Relaxed structures: MgZn4S4Se

In MgZn4S4Se, every Mg atom was replaced by Be, Cd or Hg. Each began in the structure of MgZn4S4Se, and the atoms and the lattice relaxed within its symmetry.

MgZn4S4Se (Imm2), relaxed in optPBE-vdW (VASP):
{"group": "Imm2", "cell": {"a": 3.94, "b": 3.941, "c": 27.86}, "sites": [["Mg", "2a", 0, 0, 0.9023], ["S", "2b", 0, 0.5, 0.0507], ["S", "2b", 0, 0.5, 0.4544], ["S", "2b", 0, 0.5, 0.6466], ["S", "2b", 0, 0.5, 0.8501], ["Se", "2b", 0, 0.5, 0.2482], ["Zn", "2a", 0, 0, 0.0986], ["Zn", "2a", 0, 0, 0.3017], ["Zn", "2a", 0, 0, 0.5026], ["Zn", "2a", 0, 0, 0.6948]]}

BeZn4S4Se (Imm2), relaxed in PBEsol (our DFT code):
{"group": "Imm2", "cell": {"a": 3.744, "b": 3.744, "c": 26.717}, "sites": [["Be", "2a", 0, 0, 0.9022], ["S", "2b", 0, 0.5, 0.045], ["S", "2b", 0, 0.5, 0.4431], ["S", "2b", 0, 0.5, 0.6467], ["S", "2b", 0, 0.5, 0.8613], ["Se", "2b", 0, 0.5, 0.2538], ["Zn", "2a", 0, 0, 0.0958], ["Zn", "2a", 0, 0, 0.3102], ["Zn", "2a", 0, 0, 0.4942], ["Zn", "2a", 0, 0, 0.6975]]}

BeZn4S4Se (Imm2), relaxed in optPBE-vdW (VASP):
{"group": "Imm2", "cell": {"a": 3.811, "b": 3.811, "c": 27.309}, "sites": [["Be", "2a", 0, 0, 0.0977], ["S", "2b", 0, 0.5, 0.0574], ["S", "2b", 0, 0.5, 0.4552], ["S", "2b", 0, 0.5, 0.6381], ["S", "2b", 0, 0.5, 0.8533], ["Se", "2b", 0, 0.5, 0.2459], ["Zn", "2a", 0, 0, 0.3024], ["Zn", "2a", 0, 0, 0.5061], ["Zn", "2a", 0, 0, 0.6895], ["Zn", "2a", 0, 0, 0.9043]]}

CdZn4S4Se (Imm2), relaxed in PBEsol (our DFT code):
{"group": "Imm2", "cell": {"a": 3.881, "b": 3.881, "c": 27.682}, "sites": [["Cd", "2b", 0, 0.5, 0.9022], ["S", "2a", 0, 0, 0.0529], ["S", "2a", 0, 0, 0.4593], ["S", "2a", 0, 0, 0.6467], ["S", "2a", 0, 0, 0.8451], ["Se", "2a", 0, 0, 0.2461], ["Zn", "2b", 0, 0.5, 0.0997], ["Zn", "2b", 0, 0.5, 0.2984], ["Zn", "2b", 0, 0.5, 0.5059], ["Zn", "2b", 0, 0.5, 0.6937]]}

CdZn4S4Se (Imm2), relaxed in optPBE-vdW (VASP):
{"group": "Imm2", "cell": {"a": 3.963, "b": 3.964, "c": 28.287}, "sites": [["Cd", "2a", 0, 0, 0.9023], ["S", "2b", 0, 0.5, 0.0528], ["S", "2b", 0, 0.5, 0.4594], ["S", "2b", 0, 0.5, 0.6467], ["S", "2b", 0, 0.5, 0.8451], ["Se", "2b", 0, 0.5, 0.246], ["Zn", "2a", 0, 0, 0.0997], ["Zn", "2a", 0, 0, 0.2984], ["Zn", "2a", 0, 0, 0.5059], ["Zn", "2a", 0, 0, 0.6937]]}

HgZn4S4Se (Imm2), relaxed in PBEsol (our DFT code):
{"group": "Imm2", "cell": {"a": 3.884, "b": 3.884, "c": 27.768}, "sites": [["Hg", "2a", 0, 0, 0.0978], ["S", "2b", 0, 0.5, 0.0396], ["S", "2b", 0, 0.5, 0.4467], ["S", "2b", 0, 0.5, 0.656], ["S", "2b", 0, 0.5, 0.8532], ["Se", "2b", 0, 0.5, 0.2543], ["Zn", "2a", 0, 0, 0.3065], ["Zn", "2a", 0, 0, 0.4935], ["Zn", "2a", 0, 0, 0.7022], ["Zn", "2a", 0, 0, 0.9]]}

HgZn4S4Se (Imm2), relaxed in optPBE-vdW (VASP):
{"group": "Imm2", "cell": {"a": 3.967, "b": 3.967, "c": 28.45}, "sites": [["Hg", "2b", 0, 0.5, 0.0977], ["S", "2a", 0, 0, 0.0391], ["S", "2a", 0, 0, 0.4465], ["S", "2a", 0, 0, 0.6565], ["S", "2a", 0, 0, 0.8533], ["Se", "2a", 0, 0, 0.2546], ["Zn", "2b", 0, 0.5, 0.3066], ["Zn", "2b", 0, 0.5, 0.4932], ["Zn", "2b", 0, 0.5, 0.7025], ["Zn", "2b", 0, 0.5, 0.9]]}

CdZn4S4Se (Imm2), held on the lattice of MgZn4S4Se, relaxed in r2SCAN (our DFT code):
{"group": "Imm2", "cell": {"a": 3.886, "b": 3.887, "c": 27.522}, "sites": [["Cd", "2b", 0, 0.5, 0.9022], ["S", "2a", 0, 0, 0.0531], ["S", "2a", 0, 0, 0.4596], ["S", "2a", 0, 0, 0.6468], ["S", "2a", 0, 0, 0.8447], ["Se", "2a", 0, 0, 0.2459], ["Zn", "2b", 0, 0.5, 0.0998], ["Zn", "2b", 0, 0.5, 0.2981], ["Zn", "2b", 0, 0.5, 0.5062], ["Zn", "2b", 0, 0.5, 0.6936]]}

CdZn4S4Se (Imm2), held on the lattice of MgZn4S4Se, relaxed in PBEsol (our DFT code):
{"group": "Imm2", "cell": {"a": 3.864, "b": 3.865, "c": 27.403}, "sites": [["Cd", "2a", 0, 0, 0.9022], ["S", "2b", 0, 0.5, 0.0529], ["S", "2b", 0, 0.5, 0.4594], ["S", "2b", 0, 0.5, 0.6467], ["S", "2b", 0, 0.5, 0.845], ["Se", "2b", 0, 0.5, 0.246], ["Zn", "2a", 0, 0, 0.0997], ["Zn", "2a", 0, 0, 0.2984], ["Zn", "2a", 0, 0, 0.506], ["Zn", "2a", 0, 0, 0.6936]]}

CdZn4S4Se (Imm2), held on the lattice of MgZn4S4Se, relaxed in optPBE-vdW (VASP):
{"group": "Imm2", "cell": {"a": 3.94, "b": 3.941, "c": 27.861}, "sites": [["Cd", "2b", 0, 0.5, 0.9023], ["S", "2a", 0, 0, 0.0529], ["S", "2a", 0, 0, 0.4596], ["S", "2a", 0, 0, 0.6466], ["S", "2a", 0, 0, 0.845], ["Se", "2a", 0, 0, 0.246], ["Zn", "2b", 0, 0.5, 0.0997], ["Zn", "2b", 0, 0.5, 0.2984], ["Zn", "2b", 0, 0.5, 0.506], ["Zn", "2b", 0, 0.5, 0.6936]]}
